SrAu3Pb (P4/nmm)

SrAu3Pb was built from SrAu3Ge (P4/nmm) by replacing Ge by Pb.

How was it computed?
The geometry is from r2SCAN (our DFT code, 500 eV cutoff) under symmetry constraints. Values from the hybrid HSE06 (our DFT code), PBEsol (our DFT code) and the machine-learned potential SevenNet-0 follow a separate relaxation.

Computing times, on virtual CPUs of a shared AMD EPYC server
Method | k-points | One run
r2SCAN (our DFT code) | 6×6×6 | 89 s on 1 CPU
r2SCAN (VASP) | 6×6×6 | not given
PBEsol (our DFT code) | 6×6×6 | 60 s on 1 CPU
r2SCAN+rVV10+SOC (our DFT code) | 6×6×6 | 2 min on 4 CPUs
HSE06 (our DFT code) | 6×6×6 | 74 s on 12 CPUs
SevenNet-0 | n/a | under 1 s on 1 CPU
One run is the wall time to compute the 10-atom cell from scratch, at fixed geometry with those k-points, plus any analysis of its bands, orbitals and charges, which differs between methods.

A machine-learned potential finds that this structure, once disturbed, distorts and gains at least 66 meV per atom. HSE06 tends to make a metal's bands too wide and its moments too large, so a GGA is often nearer to measurement. The density of states is a broadened average over interpolated bands, and can be 20% or more from the value at the Fermi level itself.

What does the calculation predict?
Property | r2SCAN | HSE06 | PBEsol | SevenNet-0
Formation energy (eV/atom) | −0.408 | −0.362 | −0.326 | −0.365
Volume per atom (Å³) | 25.11 | 25.38 | 24.21 | 25.98
Bulk modulus (GPa) | n/a | n/a | 67 | n/a
Density of states at E_F (states/eV per atom) | 0.39 | 0.36 | 0.41 | n/a
Shear modulus (GPa) | n/a | n/a | 12 | n/a
Highest phonon at Γ (cm⁻¹) | n/a | n/a | 176 | 157

It has no band gap in r2SCAN. It has none in HSE06 either.

What is known of its stability?
At 0 K, PBEsol finds a vibration that is very soft or unstable.

Where are the atoms?
The crystal is tetragonal, P4/nmm (No. 129, origin choice 1), with a = 6.452 Å, c = 6.030 Å. Its sites are Pb 2c (0, 1/2, 0.230); Sr 2a (0, 0, 0); Au 2c (1/2, 0, 0.222), 4e (1/4, 1/4, 1/2).